Relaxed structures: CdCl2

Biaxial strain was applied to CdCl2 in the (0001) plane. Positive strain is tensile. The atoms and the rest of the lattice relaxed, so that the only stress is the imposed one.

CdCl2 (R-3m), -1.5% biaxial strain in the (0001) plane, relaxed in r2SCAN+D3(BJ) (VASP):
{"group": "R-3m", "cell": {"a": 3.784, "c": 17.642}, "sites": [["Cd", "3a", 0, 0, 0], ["Cl", "6c", 0, 0, 0.2502]]}

CdCl2 (R-3m), -1.5% biaxial strain in the (0001) plane, relaxed in rev-vdW-DF2 (VASP):
{"group": "R-3m", "cell": {"a": 3.798, "c": 17.654}, "sites": [["Cd", "3a", 0, 0, 0], ["Cl", "6c", 0, 0, 0.2495]]}

CdCl2 (R-3m), -1.5% biaxial strain in the (0001) plane, relaxed in LDA (CP2K):
{"group": "R-3m", "cell": {"a": 3.752, "c": 17.054}, "sites": [["Cd", "3a", 0, 0, 0], ["Cl", "6c", 0, 0, 0.2479]]}

CdCl2 (R-3m), -0.75% biaxial strain in the (0001) plane, relaxed in r2SCAN+D3(BJ) (VASP):
{"group": "R-3m", "cell": {"a": 3.813, "c": 17.505}, "sites": [["Cd", "3a", 0, 0, 0], ["Cl", "6c", 0, 0, 0.2504]]}

CdCl2 (R-3m), -0.75% biaxial strain in the (0001) plane, relaxed in rev-vdW-DF2 (VASP):
{"group": "R-3m", "cell": {"a": 3.826, "c": 17.533}, "sites": [["Cd", "3a", 0, 0, 0], ["Cl", "6c", 0, 0, 0.2498]]}

CdCl2 (R-3m), -0.75% biaxial strain in the (0001) plane, relaxed in LDA (CP2K):
{"group": "R-3m", "cell": {"a": 3.781, "c": 16.921}, "sites": [["Cd", "3a", 0, 0, 0], ["Cl", "6c", 0, 0, 0.2482]]}

CdCl2 (R-3m), +0.75% biaxial strain in the (0001) plane, relaxed in r2SCAN+D3(BJ) (VASP):
{"group": "R-3m", "cell": {"a": 3.871, "c": 17.245}, "sites": [["Cd", "3a", 0, 0, 0], ["Cl", "6c", 0, 0, 0.251]]}

CdCl2 (R-3m), +0.75% biaxial strain in the (0001) plane, relaxed in rev-vdW-DF2 (VASP):
{"group": "R-3m", "cell": {"a": 3.884, "c": 17.274}, "sites": [["Cd", "3a", 0, 0, 0], ["Cl", "6c", 0, 0, 0.2504]]}

CdCl2 (R-3m), +0.75% biaxial strain in the (0001) plane, relaxed in LDA (CP2K):
{"group": "R-3m", "cell": {"a": 3.838, "c": 16.654}, "sites": [["Cd", "3a", 0, 0, 0], ["Cl", "6c", 0, 0, 0.2488]]}

CdCl2 (R-3m), +1.5% biaxial strain in the (0001) plane, relaxed in r2SCAN+D3(BJ) (VASP):
{"group": "R-3m", "cell": {"a": 3.899, "c": 17.11}, "sites": [["Cd", "3a", 0, 0, 0], ["Cl", "6c", 0, 0, 0.2513]]}

CdCl2 (R-3m), +1.5% biaxial strain in the (0001) plane, relaxed in rev-vdW-DF2 (VASP):
{"group": "R-3m", "cell": {"a": 3.913, "c": 17.144}, "sites": [["Cd", "3a", 0, 0, 0], ["Cl", "6c", 0, 0, 0.2507]]}

CdCl2 (R-3m), +1.5% biaxial strain in the (0001) plane, relaxed in LDA (CP2K):
{"group": "R-3m", "cell": {"a": 3.866, "c": 16.514}, "sites": [["Cd", "3a", 0, 0, 0], ["Cl", "6c", 0, 0, 0.249]]}

CdCl2 (R-3m), +1.5% biaxial strain in the (0001) plane, other dimensions held, relaxed in r2SCAN+D3(BJ) (VASP):
{"group": "R-3m", "cell": {"a": 3.899, "c": 17.377}, "sites": [["Cd", "3a", 0, 0, 0], ["Cl", "6c", 0, 0, 0.2523]]}

CdCl2 (R-3m), +1.5% biaxial strain in the (0001) plane, other dimensions held, relaxed in rev-vdW-DF2 (VASP):
{"group": "R-3m", "cell": {"a": 3.913, "c": 17.404}, "sites": [["Cd", "3a", 0, 0, 0], ["Cl", "6c", 0, 0, 0.2516]]}

CdCl2 (R-3m), +1.5% biaxial strain in the (0001) plane, other dimensions held, relaxed in LDA (CP2K):
{"group": "R-3m", "cell": {"a": 3.866, "c": 16.787}, "sites": [["Cd", "3a", 0, 0, 0], ["Cl", "6c", 0, 0, 0.2501]]}
